Ti2Co3NiAl6 (I4mm)

Ti2Co3NiAl6 was derived from TiNi2Al3 (P4/mmm) by replacing 75% of the Ni by Co in an ordered pattern.

We optimised the atoms and lattice with plane-wave r2SCAN in our DFT code, keeping the symmetry. We then ran PBEsol+SOC (VASP) on the result. For comparison we relaxed it with PBEsol (our DFT code).

Computing times, on virtual CPUs of a shared AMD EPYC server
Method | k-points | One run
r2SCAN (our DFT code) | 8×8×8 | 1.7 min on 1 CPU
PBEsol (our DFT code) | 8×8×8 | 71 s on 1 CPU
PBEsol+SOC (VASP) | 8×8×8 | not given
One run is the wall time to compute the 12-atom cell from scratch, at fixed geometry with those k-points, plus any analysis of its bands, orbitals and charges, which differs between methods.

The properties listed below are for a state with no moment on Co or Ni. The density of states is a broadened average over interpolated bands, and can be 20% or more from the value at the Fermi level itself.

The crystal is tetragonal (I4mm). Its primitive cell in POSCAR format:
Ti2Co3NiAl6
1.0
-2.8105 2.8105 0
-2.8105 -2.8105 0
2.8105 0 9.8044
Al Ti Co Ni
6 2 3 1
Direct
0.2491 0.7491 0.4982
0.7491 0.2491 0.4982
0.1031 0.6031 0.2062
0.6031 0.1031 0.2062
0.3979 0.8979 0.7958
0.8979 0.3979 0.7958
0.9985 0.9985 0.9971
0.5021 0.5021 0.0041
0.1762 0.1762 0.3524
0.6767 0.6767 0.3534
0.8235 0.8235 0.647
0.3227 0.3227 0.6454

Property | Method and value
Formation energy (eV/atom) | r2SCAN gives −0.520, PBEsol gives −0.550
Volume per atom (Å³) | r2SCAN gives 12.91, PBEsol gives 12.82
Bulk modulus (GPa) | PBEsol gives 156
Density of states within 0.4 eV of E_F (states/eV per atom) | r2SCAN gives 0.58, PBEsol gives 0.64, PBEsol+SOC gives 0.65
Shear modulus (GPa) | PBEsol gives 92
Debye temperature from elasticity (K) | PBEsol gives 587

It has no band gap in r2SCAN, and the states at the Fermi level are mainly Co d and Ti d. The force field EAM has no result, as it relaxes the crystal to another structure.

At 0 K, r2SCAN finds no imaginary vibration at the zone centre. Its r2SCAN energy of mixing from TiNi2Al3 and TiCo2Al3 in the P4/mmm structure is +9 meV/atom.